Relaxed structures: Ga2SiO5

The amount of Ni in Ga2SiO5 was varied, by putting it in place of one Ga atom in cells of 32 and 16 atoms. In each cell the atoms and the lattice relaxed.

Ga2SiO5 (Cmcm), relaxed in HSE06:
{"group": "Cmcm", "cell": {"a": 3.551, "b": 9.657, "c": 9.32}, "sites": [["Ga", "8f", 0, 0.1298, 0.573], ["O", "4c", 0, 0.2723, 0.75], ["O", "8f", 0, 0.0607, 0.1186], ["O", "8f", 0, 0.3115, 0.1019], ["Si", "4c", 0, 0.185, 0.25]]}

Ni substituting for Ga in Ga2SiO5 (Cmcm), 12.5% Ni, spin-polarized, relaxed in r2SCAN:
32
Lattice="-1.7765 4.8308 0.0206 7.0975 -0.0032 0.0019 -3.5512 -0.0388 -9.3067" pbc="T T T"
Ga 0.01 1.196 -8.691
Ga -3.562 1.135 -8.588
O -1.794 1.727 -8.317
O 1.786 1.675 -8.227
O 1.823 4.116 -8.248
O -1.823 4.171 -8.208
O -0.016 2.605 -6.979
Si -1.746 3.007 -6.958
Si 1.735 3.017 -6.962
O -3.533 2.575 -6.869
O 1.746 4.303 -5.844
O -1.752 4.222 -5.742
O -1.744 1.832 -5.506
O 1.742 1.872 -5.526
Ga 0.011 1.199 -5.311
Ni 3.537 1.474 -5.348
Ga 1.756 3.687 -4.101
Ga -1.763 3.53 -3.95
O 3.51 0.669 -3.647
O 0.065 3.029 -3.65
O 3.477 3.099 -3.636
O 0.032 0.562 -3.532
O 5.305 2.222 -2.389
Si 0.036 1.777 -2.319
Si 3.515 1.77 -2.344
O 1.784 2.1 -2.182
O 3.633 0.502 -1.173
O -0.094 0.578 -1.097
O -0.025 2.989 -0.942
O 3.574 2.898 -0.838
Ga 1.77 3.508 -0.68
Ga 5.322 3.574 -0.741

Ni substituting for Ga in Ga2SiO5 (Cmcm), 12.5% Ni, spin-polarized, relaxed in PBEsol:
32
Lattice="-1.7896 4.8319 0.0211 7.1496 -0.0033 0.0003 -3.5753 -0.039 -9.2945" pbc="T T T"
Ga 0.012 1.203 -8.68
Ga -3.586 1.157 -8.581
O -1.799 1.736 -8.309
O 1.796 1.692 -8.23
O 1.831 4.131 -8.232
O -1.828 4.176 -8.198
O -0.013 2.589 -6.955
Si 1.754 3.018 -6.951
O -3.56 2.562 -6.872
Si -1.76 3.002 -6.949
O 1.765 4.302 -5.824
O -1.767 4.229 -5.739
O -1.767 1.836 -5.497
O 1.77 1.875 -5.513
Ga 0.011 1.213 -5.309
Ni 3.566 1.471 -5.346
Ga 1.771 3.668 -4.08
Ga -1.777 3.524 -3.953
O 0.057 3.022 -3.653
O 3.537 0.667 -3.648
O 3.512 3.099 -3.625
O 0.032 0.559 -3.533
O 5.349 2.221 -2.379
Si 0.032 1.775 -2.318
Si 3.542 1.775 -2.345
O 1.794 2.125 -2.197
O 3.646 0.501 -1.175
O -0.082 0.569 -1.098
O -0.024 2.974 -0.925
O 3.598 2.896 -0.841
Ga 1.782 3.504 -0.679
Ga 5.362 3.563 -0.733

Ni substituting for Ga in Ga2SiO5 (Cmcm), 25% Ni, spin-polarized, relaxed in r2SCAN:
16
Lattice="3.5786 0 0 1.7893 4.7971 0.0453 0 0.0872 9.2271" pbc="T T T"
Ga 3.579 1.191 0.671
O 1.789 1.701 1.056
O 1.789 4.133 1.076
O 3.579 2.572 2.405
Si 1.789 3.028 2.358
O 1.789 4.292 3.49
O 1.789 1.898 3.831
Ni 3.579 1.454 3.942
Ga 1.789 3.656 5.246
O 3.579 0.7 5.648
O 3.579 3.144 5.624
Si 3.579 1.86 6.904
O 1.789 2.262 6.947
O 3.579 0.611 8.082
O 3.579 2.99 8.377
Ga 1.789 3.582 8.521

Ni substituting for Ga in Ga2SiO5 (Cmcm), 25% Ni, spin-polarized, relaxed in PBEsol:
16
Lattice="3.5916 0 0 1.7958 4.8035 0.0429 0 0.0826 9.2337" pbc="T T T"
Ga 3.592 1.206 0.662
O 1.796 1.719 1.047
O 1.796 4.152 1.078
O 3.592 2.567 2.401
Si 1.796 3.031 2.356
O 1.796 4.299 3.498
O 1.796 1.906 3.835
Ni 3.592 1.455 3.937
Ga 1.796 3.651 5.255
O 3.592 0.699 5.641
O 3.592 3.145 5.637
Si 3.592 1.853 6.906
O 1.796 2.262 6.952
O 3.592 0.597 8.082
O 3.592 2.974 8.39
Ga 1.796 3.573 8.534

Ni substituting for Ga in Ga2SiO5 (Cmcm), 25% Ni, spin-polarized, relaxed in HSE06:
16
Lattice="3.5743 0 0 1.7871 4.797 0.0529 0 0.1021 9.2137" pbc="T T T"
Ga 3.574 1.186 0.67
O 1.787 1.708 1.06
O 1.787 4.129 1.083
O 3.574 2.566 2.422
Si 1.787 3.027 2.369
O 1.787 4.297 3.489
O 1.787 1.892 3.82
Ni 3.574 1.47 3.944
Ga 1.787 3.673 5.243
O 3.574 0.718 5.633
O 3.574 3.154 5.617
Si 3.574 1.876 6.895
O 1.787 2.278 6.939
O 3.574 0.625 8.07
O 3.574 2.999 8.364
Ga 1.787 3.594 8.516
